Relaxed structures: NbRuCoPt

Biaxial strain was applied to NbRuCoPt in the (001) plane. Positive strain is tensile. Indices refer to the conventional cell of the ordered crystal (Pmmm). On the tetragonal axes of the simpler crystal in which Co and Nb aren't told apart, (001) is of the type {100}. The atoms and the rest of the lattice relaxed, so that the only stress is the imposed one.

NbRuCoPt (Pmmm), relaxed in PBEsol (VASP):
{"group": "Pmmm", "cell": {"a": 3.717, "b": 3.761, "c": 3.92}, "sites": [["Co", "1d", 0.5, 0, 0.5], ["Nb", "1a", 0, 0, 0], ["Pt", "1g", 0, 0.5, 0.5], ["Ru", "1f", 0.5, 0.5, 0]]}

NbRuCoPt (Pmmm), relaxed in BEEF-vdW (VASP):
{"group": "Pmmm", "cell": {"a": 3.774, "b": 3.813, "c": 3.985}, "sites": [["Co", "1d", 0.5, 0, 0.5], ["Nb", "1a", 0, 0, 0], ["Pt", "1g", 0, 0.5, 0.5], ["Ru", "1f", 0.5, 0.5, 0]]}

NbRuCoPt (Pmmm), -1.5% biaxial strain in the (001) plane, relaxed in r2SCAN (VASP):
{"group": "Pmmm", "cell": {"a": 3.686, "b": 3.715, "c": 4.004}, "sites": [["Co", "1d", 0.5, 0, 0.5], ["Nb", "1a", 0, 0, 0], ["Pt", "1g", 0, 0.5, 0.5], ["Ru", "1f", 0.5, 0.5, 0]]}

NbRuCoPt (Pmmm), -1.5% biaxial strain in the (001) plane, relaxed in PBEsol (VASP):
{"group": "Pmmm", "cell": {"a": 3.662, "b": 3.704, "c": 3.969}, "sites": [["Co", "1d", 0.5, 0, 0.5], ["Nb", "1a", 0, 0, 0], ["Pt", "1g", 0, 0.5, 0.5], ["Ru", "1f", 0.5, 0.5, 0]]}

NbRuCoPt (Pmmm), -1.5% biaxial strain in the (001) plane, relaxed in BEEF-vdW (VASP):
{"group": "Pmmm", "cell": {"a": 3.717, "b": 3.756, "c": 4.033}, "sites": [["Co", "1d", 0.5, 0, 0.5], ["Nb", "1a", 0, 0, 0], ["Pt", "1g", 0, 0.5, 0.5], ["Ru", "1f", 0.5, 0.5, 0]]}

NbRuCoPt (Pmmm), +1.5% biaxial strain in the (001) plane, relaxed in r2SCAN (VASP):
{"group": "Pmmm", "cell": {"a": 3.798, "b": 3.828, "c": 3.908}, "sites": [["Co", "1d", 0.5, 0, 0.5], ["Nb", "1a", 0, 0, 0], ["Pt", "1g", 0, 0.5, 0.5], ["Ru", "1f", 0.5, 0.5, 0]]}

NbRuCoPt (Pmmm), +1.5% biaxial strain in the (001) plane, relaxed in PBEsol (VASP):
{"group": "Pmmm", "cell": {"a": 3.773, "b": 3.817, "c": 3.87}, "sites": [["Co", "1d", 0.5, 0, 0.5], ["Nb", "1a", 0, 0, 0], ["Pt", "1g", 0, 0.5, 0.5], ["Ru", "1f", 0.5, 0.5, 0]]}

NbRuCoPt (Pmmm), +1.5% biaxial strain in the (001) plane, relaxed in BEEF-vdW (VASP):
{"group": "Pmmm", "cell": {"a": 3.83, "b": 3.87, "c": 3.935}, "sites": [["Co", "1d", 0.5, 0, 0.5], ["Nb", "1a", 0, 0, 0], ["Pt", "1g", 0, 0.5, 0.5], ["Ru", "1f", 0.5, 0.5, 0]]}

NbRuCoPt (Pmmm), +3% biaxial strain in the (001) plane, relaxed in r2SCAN (VASP):
{"group": "Pmmm", "cell": {"a": 3.854, "b": 3.858, "c": 3.885}, "sites": [["Co", "1f", 0.5, 0.5, 0], ["Nb", "1a", 0, 0, 0], ["Pt", "1g", 0, 0.5, 0.5], ["Ru", "1d", 0.5, 0, 0.5]]}

NbRuCoPt (Pmmm), +3% biaxial strain in the (001) plane, relaxed in PBEsol (VASP):
{"group": "Pmmm", "cell": {"a": 3.819, "b": 3.829, "c": 3.873}, "sites": [["Co", "1f", 0.5, 0.5, 0], ["Nb", "1a", 0, 0, 0], ["Pt", "1d", 0.5, 0, 0.5], ["Ru", "1g", 0, 0.5, 0.5]]}

NbRuCoPt (Pmmm), +3% biaxial strain in the (001) plane, relaxed in BEEF-vdW (VASP):
{"group": "Pmmm", "cell": {"a": 3.882, "b": 3.887, "c": 3.927}, "sites": [["Co", "1f", 0.5, 0.5, 0], ["Nb", "1a", 0, 0, 0], ["Pt", "1d", 0.5, 0, 0.5], ["Ru", "1g", 0, 0.5, 0.5]]}

NbRuCoPt (Pmmm), +3% biaxial strain in the (001) plane, other dimensions held, relaxed in r2SCAN (VASP):
{"group": "Pmmm", "cell": {"a": 3.854, "b": 3.885, "c": 3.956}, "sites": [["Co", "1d", 0.5, 0, 0.5], ["Nb", "1a", 0, 0, 0], ["Pt", "1g", 0, 0.5, 0.5], ["Ru", "1f", 0.5, 0.5, 0]]}

NbRuCoPt (Pmmm), +3% biaxial strain in the (001) plane, other dimensions held, relaxed in PBEsol (VASP):
{"group": "Pmmm", "cell": {"a": 3.829, "b": 3.873, "c": 3.92}, "sites": [["Co", "1d", 0.5, 0, 0.5], ["Nb", "1a", 0, 0, 0], ["Pt", "1g", 0, 0.5, 0.5], ["Ru", "1f", 0.5, 0.5, 0]]}

NbRuCoPt (Pmmm), +3% biaxial strain in the (001) plane, other dimensions held, relaxed in BEEF-vdW (VASP):
{"group": "Pmmm", "cell": {"a": 3.887, "b": 3.927, "c": 3.985}, "sites": [["Co", "1d", 0.5, 0, 0.5], ["Nb", "1a", 0, 0, 0], ["Pt", "1g", 0, 0.5, 0.5], ["Ru", "1f", 0.5, 0.5, 0]]}
